Relaxed structures: Sc3C

One point defect at a time was put into Sc3C: C vacancy; Sc vacancy (3-fold site). The perfect cell has 36 atoms. Its lattice was held, and the atoms relaxed.

A neutral C vacancy in Sc3C (R-3m), 36-atom cell, relaxed in r2SCAN:
{"group": "C2/m", "cell": {"a": 16.732, "b": 9.953, "c": 11.304, "beta": 130.75}, "sites": [["C", "4h", 0, 0.3307, 0.5], ["C", "4i", 0.1664, 0.5, 0.8331], ["C", "8j", 0.1656, 0.1655, 0.8305], ["Sc", "2a", 0, 0, 0], ["Sc", "4g", 0, 0.3332, 0], ["Sc", "4i", 0.0479, 0, 0.7478], ["Sc", "4i", 0.122, 0.5, 0.5955], ["Sc", "4i", 0.1692, 0.5, 0.3343], ["Sc", "4i", 0.2118, 0.5, 0.0728], ["Sc", "8j", 0.0447, 0.3328, 0.7384], ["Sc", "8j", 0.1259, 0.1736, 0.5986], ["Sc", "8j", 0.1644, 0.1654, 0.3348], ["Sc", "8j", 0.2122, 0.1658, 0.0724]]}

A neutral C vacancy in Sc3C (R-3m), 36-atom cell, relaxed in PBEsol:
{"group": "C2/m", "cell": {"a": 16.534, "b": 9.826, "c": 11.165, "beta": 130.79}, "sites": [["C", "4g", 0, 0.3306, 0], ["C", "4i", 0.1664, 0.5, 0.3332], ["C", "8j", 0.1654, 0.1653, 0.3304], ["Sc", "2c", 0, 0, 0.5], ["Sc", "4h", 0, 0.3333, 0.5], ["Sc", "4i", 0.0472, 0, 0.2474], ["Sc", "4i", 0.1224, 0.5, 0.0953], ["Sc", "4i", 0.1693, 0.5, 0.8342], ["Sc", "4i", 0.211, 0.5, 0.5726], ["Sc", "8j", 0.0441, 0.3332, 0.2387], ["Sc", "8j", 0.126, 0.173, 0.0983], ["Sc", "8j", 0.1644, 0.1656, 0.8349], ["Sc", "8j", 0.2117, 0.166, 0.5725]]}

A neutral Sc vacancy (3-fold site) in Sc3C (R-3m), 36-atom cell, relaxed in r2SCAN:
35
Lattice="1.6588 4.7886 -8.3111 3.3177 3.8309 8.3111 9.953 0 0" pbc="T T T"
Sc 8.309 4.794 -8.26
Sc 3.262 5.726 -5.332
Sc 6.631 5.736 -5.346
Sc 10.003 5.717 -5.309
C 3.443 3.758 -4.304
C 9.814 3.754 -4.276
C 6.627 3.835 -4.121
C 4.957 6.7 -4.135
C 8.299 6.701 -4.124
Sc 3.316 1.976 -2.952
Sc 4.923 4.76 -2.952
Sc 6.629 1.919 -2.89
Sc 9.945 1.968 -2.943
Sc 8.329 4.759 -2.945
Sc 1.687 2.833 0
Sc 4.992 2.864 0.046
Sc 3.367 5.742 0
Sc 6.648 5.724 -0.016
Sc 9.948 5.749 -0.024
Sc 8.297 2.858 0.051
Sc 9.95 3.9 2.908
Sc 8.35 6.672 2.896
Sc 11.55 6.672 2.908
Sc 3.3 3.841 2.963
Sc 6.642 3.84 2.965
Sc 4.967 6.763 2.979
C 9.95 2.074 4.035
C 4.97 4.807 4.176
C 8.287 4.793 4.19
C 11.604 4.793 4.188
Sc 4.97 2.877 5.4
Sc 8.337 2.858 5.366
Sc 11.562 2.854 5.368
Sc 3.325 3.827 8.266
Sc 6.661 3.831 8.296

A neutral Sc vacancy (3-fold site) in Sc3C (R-3m), 36-atom cell, relaxed in PBEsol:
35
Lattice="1.6377 4.7276 -8.2129 3.2754 3.7821 8.2129 9.8262 0 0" pbc="T T T"
Sc 8.197 4.737 -8.155
Sc 9.873 5.646 -5.266
Sc 3.23 5.654 -5.288
Sc 6.548 5.661 -5.294
C 3.394 3.713 -4.249
C 9.702 3.708 -4.223
C 6.547 3.783 -4.07
C 4.895 6.612 -4.089
C 8.2 6.612 -4.079
Sc 3.274 1.947 -2.906
Sc 9.822 1.94 -2.898
Sc 4.863 4.701 -2.906
Sc 8.226 4.7 -2.899
Sc 6.547 1.893 -2.844
Sc 1.655 2.805 0.004
Sc 3.312 5.674 0.004
Sc 6.553 5.658 -0.018
Sc 9.814 5.68 -0.014
Sc 4.921 2.832 0.051
Sc 8.184 2.825 0.058
Sc 3.259 3.792 2.917
Sc 6.56 3.791 2.919
Sc 9.825 3.852 2.866
Sc 8.247 6.585 2.854
Sc 11.403 6.584 2.866
Sc 4.907 6.668 2.925
C 9.828 2.036 3.99
C 4.91 4.746 4.124
C 8.185 4.73 4.143
C 11.46 4.73 4.142
Sc 4.909 2.839 5.341
Sc 8.231 2.818 5.314
Sc 11.42 2.816 5.314
Sc 3.275 3.782 8.165
Sc 6.565 3.788 8.195
